Relaxed structures: Rh3Al

In Rh3Al, one Al atom in 8 was replaced by Cd or Pb. All runs used one cell of 32 atoms, in which the atoms and the lattice relaxed.

Rh3Al (P4/mbm), relaxed in r2SCAN:
{"group": "P4/mbm", "cell": {"a": 5.185, "c": 4.068}, "sites": [["Al", "2d", 0, 0.5, 0], ["Rh", "2a", 0, 0, 0], ["Rh", "4h", 0.199, 0.699, 0.5]]}

Cd substituting for Al in Rh3Al (P4/mbm), 1 in 8, relaxed in r2SCAN:
{"group": "Fmmm", "cell": {"a": 8.182, "b": 14.655, "c": 14.798}, "sites": [["Al", "4b", 0, 0, 0.5], ["Al", "8c", 0, 0.25, 0.25], ["Al", "8h", 0, 0.2479, 0], ["Al", "8i", 0, 0, 0.2502], ["Cd", "4a", 0, 0, 0], ["Rh", "16j", 0.25, 0.25, 0.15], ["Rh", "16k", 0.25, 0.1006, 0.25], ["Rh", "16m", 0, 0.1268, 0.3745], ["Rh", "16m", 0, 0.1282, 0.1296], ["Rh", "16n", 0.2388, 0, 0.3965], ["Rh", "16o", 0.2471, 0.1502, 0.5]]}

Cd substituting for Al in Rh3Al (P4/mbm), 1 in 8, relaxed in PBEsol:
{"group": "Fmmm", "cell": {"a": 8.146, "b": 14.585, "c": 14.744}, "sites": [["Al", "4a", 0, 0, 0], ["Al", "8c", 0, 0.25, 0.25], ["Al", "8h", 0, 0.2483, 0.5], ["Al", "8i", 0, 0, 0.25], ["Cd", "4b", 0, 0, 0.5], ["Rh", "16j", 0.25, 0.25, 0.1498], ["Rh", "16k", 0.25, 0.1008, 0.25], ["Rh", "16m", 0, 0.1265, 0.1255], ["Rh", "16m", 0, 0.128, 0.3709], ["Rh", "16n", 0.2398, 0, 0.1035], ["Rh", "16o", 0.2476, 0.15, 0]]}

Pb substituting for Al in Rh3Al (P4/mbm), 1 in 8, relaxed in r2SCAN:
{"group": "Fmmm", "cell": {"a": 8.221, "b": 14.68, "c": 14.823}, "sites": [["Al", "4a", 0, 0, 0], ["Al", "8c", 0, 0.25, 0.25], ["Al", "8h", 0, 0.2475, 0.5], ["Al", "8i", 0, 0, 0.2473], ["Pb", "4b", 0, 0, 0.5], ["Rh", "16j", 0.25, 0.25, 0.1511], ["Rh", "16k", 0.25, 0.0999, 0.25], ["Rh", "16m", 0, 0.1276, 0.1259], ["Rh", "16m", 0, 0.1289, 0.3699], ["Rh", "16n", 0.2367, 0, 0.1024], ["Rh", "16o", 0.2449, 0.1524, 0]]}

Pb substituting for Al in Rh3Al (P4/mbm), 1 in 8, relaxed in PBEsol:
{"group": "Fmmm", "cell": {"a": 8.187, "b": 14.615, "c": 14.762}, "sites": [["Al", "4b", 0, 0, 0.5], ["Al", "8c", 0, 0.25, 0.25], ["Al", "8h", 0, 0.2479, 0], ["Al", "8i", 0, 0, 0.252], ["Pb", "4a", 0, 0, 0], ["Rh", "16j", 0.25, 0.25, 0.1508], ["Rh", "16k", 0.25, 0.1002, 0.25], ["Rh", "16m", 0, 0.1273, 0.3741], ["Rh", "16m", 0, 0.1288, 0.1298], ["Rh", "16n", 0.2374, 0, 0.3973], ["Rh", "16o", 0.2454, 0.152, 0.5]]}
